CaBeZn2O4 (I-42m)

CaBeZn2O4 was modelled from MgBeZn2O4 (I-42m) by replacing Mg by Ca.

Our DFT code relaxed the cell in HSE06, with our DFT code's soft PAW datasets, plane waves to 420 eV, Gaussian smearing of 0.02 eV, and energies, forces and stresses corrected to twice the k-points along each axis by r2SCAN's change. A copy was also relaxed with r2SCAN (our DFT code) and the machine-learned potential SevenNet-l3i5.

Computing times, on virtual CPUs of a shared Intel Xeon server
Method | k-points | One run
HSE06 (our DFT code) | 5×5×5 | 2.4 min on 1 CPU
r2SCAN (our DFT code) | 8×8×8 | 88 s on 1 CPU
MS0 (VASP) | 8×8×8 | not given
r2SCAN+rVV10 (our DFT code) | 8×8×8 | 43 s on 1 CPU
PBE0 (our DFT code) | 4×4×4 | 1.7 min on 1 CPU
G0W0@r2SCAN (VASP) | 4×4×4 | not given
SevenNet-l3i5 | n/a | 1.1 s on 1 CPU
One run is the wall time to compute the 8-atom cell from scratch, at fixed geometry with those k-points, plus any analysis of its bands, orbitals and charges, which differs between methods. Semilocal runs correct the energies, forces and stresses of HSE06 (our DFT code) and PBE0 (our DFT code) for a coarse k-mesh, and a single run's time leaves them out.

The cell's proportions changed by 37% as it relaxed.

data_CaBeZn2O4
_symmetry_space_group_name_H-M 'I-42m'
_symmetry_Int_Tables_number 121
_cell_length_a 4.884
_cell_length_b 4.884
_cell_length_c 7.359
_cell_angle_alpha 90
_cell_angle_beta 90
_cell_angle_gamma 90
loop_
_atom_site_label
_atom_site_fract_x
_atom_site_fract_y
_atom_site_fract_z
Be1 0 0 0.5
O1 0.3004 0.3004 0.1256
Ca1 0 0 0
Zn1 0 0.5 0.25

Ca has 4 O at 2.27 Å; Be has 4 O at 1.66 Å; Zn has 4 O at 1.99 Å.

At 0 K, HSE06 finds no imaginary vibration at the zone centre, though SevenNet-l3i5 finds a vibration that is very soft or unstable.

Property | Method and value
Band gap (eV) | HSE06 gives 3.92, r2SCAN gives 2.77
Formation energy (eV/atom) | HSE06 gives −2.138, r2SCAN gives −2.277
Volume per atom (Å³) | HSE06 gives 10.97, r2SCAN gives 10.69, SevenNet-l3i5 gives 11.27
Bulk modulus (GPa) | SevenNet-l3i5 gives 93
Harmonic-mean electron mass (m_e) | r2SCAN gives 0.319
Harmonic-mean hole mass (m_e) | r2SCAN gives 0.91

In HSE06 the gap is direct.